Computed properties of Ta3Mo2CrN6 (P3m1)

The starting structure is that of MoN (P6_3/mmc), with 1/2 of the Mo replaced by Ta and 1/6 of the Mo replaced by Cr in one ordered arrangement.

Method
Quantum ESPRESSO relaxed the cell in PBEsol, with GBRV 1.5 ultrasoft PBEsol pseudopotentials, cutoffs of 50 Ry for the orbitals and 400 Ry for the density, and Gaussian smearing of 0.1 eV. A copy was also relaxed with the machine-learned potential MACE-MPA-0.

Computing times, on virtual CPUs of a shared server
Method | k-points | One run
PBEsol (Quantum ESPRESSO) | 12×12×2 | 4.9 min on 8 CPUs
r2SCAN (VASP) | 12×12×2 | not given
MACE-MPA-0 | n/a | under 1 s on 1 CPU
One run is the wall time to compute the 12-atom cell from scratch, at fixed geometry with those k-points, plus any analysis of its bands, orbitals and charges, which differs between methods.

The density of states is a broadened average over interpolated bands, and can be 20% or more from the value at the Fermi level itself. The properties listed below are for a state with no moment on Cr. The k-mesh alone can make changes of about 3% in the density of states, so its trend here is hardly resolved.

Structure
data_Ta3Mo2CrN6
_symmetry_space_group_name_H-M 'P3m1'
_symmetry_Int_Tables_number 156
_cell_length_a 2.849
_cell_length_b 2.849
_cell_length_c 16.887
_cell_angle_alpha 90
_cell_angle_beta 90
_cell_angle_gamma 120
loop_
_atom_site_label
_atom_site_fract_x
_atom_site_fract_y
_atom_site_fract_z
N1 0.6667 0.3333 0.0828
N2 0.3333 0.6667 0.256
N3 0.6667 0.3333 0.4287
N4 0.3333 0.6667 0.5745
N5 0.6667 0.3333 0.7427
N6 0.3333 0.6667 0.9144
Cr1 0 0 0.5035
Mo1 0 0 0.9987
Mo2 0 0 0.6581
Ta1 0 0 0.1688
Ta2 0 0 0.3434
Ta3 0 0 0.8287

Properties
Formation energy (eV/atom): PBEsol gives −0.883, MACE-MPA-0 gives −0.680
Volume per atom (Å³): PBEsol gives 9.89, MACE-MPA-0 gives 10.26
Bulk modulus (GPa): MACE-MPA-0 gives 367
Density of states within 0.4 eV of E_F (states/eV per atom): PBEsol gives 0.43

It has no band gap in PBEsol, and the states at the Fermi level are mainly Cr d, Mo d and Ta d.

Stability
At 0 K, MACE-MPA-0 finds it unstable, with imaginary vibration in a supercell of 48 atoms (down to 69i cm⁻¹).